Relaxed structures: NaH3SO5

The amount of N in NaH3SO5 was varied, by putting it in place of one O atom (site 5 of 5) in cells of 40 and 20 atoms. In each cell the atoms and the lattice relaxed.

NaH3SO5 (Cc), relaxed in PBEsol (Quantum ESPRESSO):
{"group": "Cc", "cell": {"a": 7.743, "b": 7.752, "c": 7.938, "beta": 115.19}, "sites": [["H", "4a", 0.1291, 0.0456, 0.5036], ["H", "4a", 0.1822, 0.3026, 0.2761], ["H", "4a", 0.47, 0.2636, 0.7009], ["Na", "4a", 0.0171, 0.4721, 0.4926], ["O", "4a", 0.0489, 0.3437, 0.2409], ["O", "4a", 0.0881, 0.1693, 0.6234], ["O", "4a", 0.1728, 0.0316, 0.9186], ["O", "4a", 0.362, 0.4688, 0.6621], ["O", "4a", 0.4198, 0.2471, 0.3089], ["S", "4a", 0.4996, 0.3911, 0.2458]]}

N substituting for O (site 5 of 5) in NaH3SO5 (Cc), 5% N, spin-polarized, relaxed in PBEsol (Quantum ESPRESSO):
40
Lattice="-7.7696 0.0258 -0.1241 0.0257 -7.8755 -0.0293 0.3661 3.9639 7.1047" pbc="T T T"
H -2.893 -4.311 -0.013
O -7.564 -1.361 0.659
O -3.665 -5.276 0.851
O -5.555 -3.722 1.083
O -1.628 0.219 1.107
H -4.829 -2.094 1.308
H -0.933 -6.053 1.437
O -4.351 -1.263 1.59
O -0.485 -5.211 1.737
S -4.769 -4.79 1.712
S -0.872 -0.9 1.683
H -3.434 -1.583 1.836
H -7.349 -5.485 1.91
O -1.731 -2.002 2.122
O -5.596 -5.902 2.196
O -4.025 -4.15 2.942
O -0.088 -0.346 2.926
Na -5.446 -0.282 3.392
Na -1.635 -4.137 3.482
H -4.656 -3.512 3.511
H -0.695 0.269 3.555
O -5.385 -2.519 4.314
O -1.358 1.236 4.398
O -7.344 -3.984 4.492
O -3.392 -0.119 4.65
H -6.605 2.185 4.765
H -2.698 -1.762 4.91
N -6.069 1.369 5.143
S -6.526 -2.971 5.153
O -2.229 -2.595 5.201
S -2.519 0.895 5.254
H -5.119 1.757 5.354
H -1.318 -2.283 5.463
O -7.314 -1.837 5.638
O -3.219 2.105 5.672
O -5.803 -3.647 6.377
O -1.857 0.228 6.521
Na -7.247 0.18 6.937
Na -3.341 -3.665 6.956
H -6.469 3.598 6.97

N substituting for O (site 5 of 5) in NaH3SO5 (Cc), 10% N, spin-polarized, relaxed in PBEsol (Quantum ESPRESSO):
20
Lattice="3.9333 -4.0353 0.0232 3.8657 3.9637 0.1003 -3.5216 0.1119 6.9324" pbc="T T T"
H 0.926 -0.43 0.022
O 4.025 2.545 0.929
O 6.127 0.122 1.256
H 2.946 -2.196 1.453
O 3.402 -1.355 1.743
S 2.957 3.053 1.826
H 4.316 -1.66 2.011
O 2.103 1.959 2.306
O -0.12 -0.321 2.949
Na 2.272 -0.345 3.533
H -0.725 0.336 3.541
O 2.54 -2.698 4.349
O 4.293 0.034 4.674
H 1.153 2.291 4.778
S 1.364 -3.006 5.208
N 1.675 1.484 5.187
H 2.64 1.852 5.354
O 0.746 -1.771 5.676
O -1.918 0.283 6.412
Na 0.519 0.238 6.952
